Monoclinic Sr2Ca3Ir2 from first principles

Sr2Ca3Ir2 was modelled from Sr2Ca3Pt2 (C2/m) by replacing Pt by Ir.

How was it computed?
The geometry is from r2SCAN (our DFT code, 500 eV cutoff) under symmetry constraints. Values from the hybrid HSE06 (our DFT code) and PBEsol (our DFT code) follow a separate relaxation.

Computing times, on virtual CPUs of a shared AMD EPYC server
Method | k-points | One run
r2SCAN (our DFT code) | 9×9×4 | 77 s on 1 CPU
PBEsol (our DFT code) | 9×9×4 | 53 s on 1 CPU
mBEEF (VASP) | 9×9×4 | not given
r2SCAN (our DFT code, second run) | 9×9×4 | 94 s on 2 CPUs
HSE06 (our DFT code) | 7×7×3 | 42 s on 4 CPUs
One run is the wall time to compute the 7-atom cell from scratch, at fixed geometry with those k-points, plus any analysis of its bands, orbitals and charges, which differs between methods.

HSE06 tends to make a metal's bands too wide and its moments too large, so a GGA is often nearer to measurement. The density of states is a broadened average over interpolated bands, and can be 20% or more from the value at the Fermi level itself.

Where are the atoms?
The crystal is monoclinic (C2/m). Its primitive cell in JSON:
{"lattice_angstrom": [[5.9903, -2.1416, 0.0502], [5.9903, 2.1416, 0.0502], [-3.3602, 0.0, 7.9601]], "species": ["Ca", "Ca", "Ca", "Sr", "Sr", "Ir", "Ir"], "fractional": [[0.0, 0.0, 0.0], [0.1354, 0.1354, 0.4287], [0.8646, 0.8646, 0.5713], [0.3391, 0.3391, 0.1903], [0.6609, 0.6609, 0.8097], [0.3383, 0.3383, 0.7825], [0.6617, 0.6617, 0.2175]]}

What is known of its stability?
At 0 K, PBEsol finds no imaginary vibration at the zone centre.

What does the calculation predict?
Property | Method and value
Formation energy (eV/atom) | r2SCAN gives −0.244, HSE06 gives −0.188, PBEsol gives −0.187
Volume per atom (Å³) | r2SCAN gives 29.28, HSE06 gives 29.68, PBEsol gives 28.06
Bulk modulus (GPa) | r2SCAN gives 36, HSE06 gives 34, PBEsol gives 38
Density of states at E_F (states/eV per atom) | r2SCAN gives 0.47, HSE06 gives 0.41, PBEsol gives 0.47
Shear modulus (GPa) | r2SCAN gives 18, HSE06 gives 18, PBEsol gives 19

It has no band gap in r2SCAN. It has none in HSE06 either.